Hf4SnSe9Te (Cm)

The starting structure is that of HfSe2 (P-3m1), with 1/10 of the Se replaced by Te and 1/5 of the Hf replaced by Sn in one ordered arrangement.

Method
HSE06+D3: hybrid DFT (VASP), gave the structure
r2SCAN+D3(BJ): meta-GGA DFT (our DFT code), relaxed for itself
rVV10: plane-wave DFT (our DFT code), relaxed for itself
optPBE-vdW: plane-wave DFT (VASP), at the HSE06+D3 geometry

Computing times, on virtual CPUs of a shared AMD EPYC server
Method | k-points | One run
HSE06+D3 (VASP) | 3×2×3 | not given
rVV10 (our DFT code) | 8×4×8 | 2.6 min on 4 CPUs
r2SCAN+D3(BJ) (our DFT code) | 8×4×8 | 3.2 min on 6 CPUs
optPBE-vdW (VASP) | 8×4×8 | not given
One run is the wall time to compute the 15-atom cell from scratch, at fixed geometry with those k-points, plus any analysis of its bands, orbitals and charges, which differs between methods. Semilocal runs correct the energies, forces and stresses of HSE06+D3 (VASP) for a coarse k-mesh, and a single run's time leaves them out.

Spin-orbit coupling is left out of the properties listed below, though the crystal holds Te. HSE06+D3 (VASP): In tests on layered crystals, this functional mostly had a layer's own lattice within 1%, but put the layers 2 to 3% too far apart. optPBE-vdW is a nonlocal van der Waals functional whose exchange was fitted to molecular dimers. optPBE-vdW typically makes a semiconductor's gap 1.0 eV too narrow. The HSE06+D3 k-mesh is coarse, which can put its gap about 0.1 eV off. The density of states is a broadened average over interpolated bands, and can be 20% or more from the value at the Fermi level itself.

Structure
Monoclinic, Cm (No. 8), with a = 23.377 Å, b = 3.775 Å, c = 9.229 Å, β = 102.5°
Se 2a (0.3776, 0, 0.470), 2a (0.0202, 0, 0.725), 2a (0.6182, 0, 0.529), 2a (0.5812, 0, 0.081), 2a (0.2156, 0, 0.313), 2a (0.1827, 0, 0.885), 2a (0.8176, 0, 0.113), 2a (0.7830, 0, 0.670), 2a (0.4184, 0, 0.923)
Sn 2a (0.2006, 0, 0.601)
Te 2a (0.9894, 0, 0.301)
Hf 2a (0.9998, 0, 0.995), 2a (0.6015, 0, 0.813), 2a (0.7967, 0, 0.384), 2a (0.3975, 0, 0.196)

Properties
Method | Band gap (eV) | Formation energy (eV/atom) | Volume per atom (Å³) | Density of states within 0.4 eV of E_F (states/eV per atom)
HSE06+D3 | 0.56 | n/a | 26.50 | n/a
r2SCAN+D3(BJ) | 0.21 | −1.251 | 26.23 | n/a
rVV10 | 0.00 | −1.010 | 26.84 | 0.20
optPBE-vdW | 0.02 | n/a | n/a | n/a

In HSE06+D3 the valence edge is mainly Te p and Se p.